Relaxed structures: YLuAl2O6

In YLuAl2O6, every Y atom was replaced by Sc or La. Each began in the structure of YLuAl2O6, and the atoms and the lattice relaxed within its symmetry.

ScLuAl2O6 (P-3m1), held on the lattice of YLuAl2O6, relaxed in PBE (Quantum ESPRESSO):
{"group": "P-3m1", "cell": {"a": 3.419, "c": 11.485}, "sites": [["Al", "2d", "1/3", "2/3", 0.2534], ["Lu", "1a", 0, 0, 0], ["O", "2c", 0, 0, 0.2534], ["O", "2d", "1/3", "2/3", 0.0908], ["O", "2d", "1/3", "2/3", 0.4156], ["Sc", "1b", 0, 0, 0.5]]}
